Relaxed structures: LiCa4B3N6

The amount of Sb in LiCa4B3N6 was varied, by putting it in place of one Ca atom in cells of 28 and 14 atoms. In each cell the atoms and the lattice relaxed.

LiCa4B3N6 (Im-3m), relaxed in PBEsol (VASP):
{"group": "Im-3m", "cell": {"a": 7.045}, "sites": [["B", "6b", 0, 0, 0.5], ["Ca", "8c", 0.25, 0.25, 0.25], ["Li", "2a", 0, 0, 0], ["N", "12e", 0, 0, 0.3099]]}

LiCa4B3N6 (Im-3m), relaxed in LDA (SIESTA):
{"group": "Im-3m", "cell": {"a": 6.968}, "sites": [["B", "6b", 0, 0, 0.5], ["Ca", "8c", 0.25, 0.25, 0.25], ["Li", "2a", 0, 0, 0], ["N", "12e", 0, 0, 0.307]]}
